Relaxed structures: Hg2SSe

In Hg2SSe, every Hg atom was replaced by Zn, Cd or Pb. Each began in the structure of Hg2SSe, and the atoms and the lattice relaxed within its symmetry.

Cd2SSe (P3m1), held on the lattice of Hg2SSe, relaxed in r2SCAN (VASP):
{"group": "P3m1", "cell": {"a": 4.286, "c": 7.021}, "sites": [["Cd", "1a", 0, 0, 0.5103], ["Cd", "1c", "2/3", "1/3", 0.9897], ["S", "1a", 0, 0, 0.877], ["Se", "1c", "2/3", "1/3", 0.3729]]}
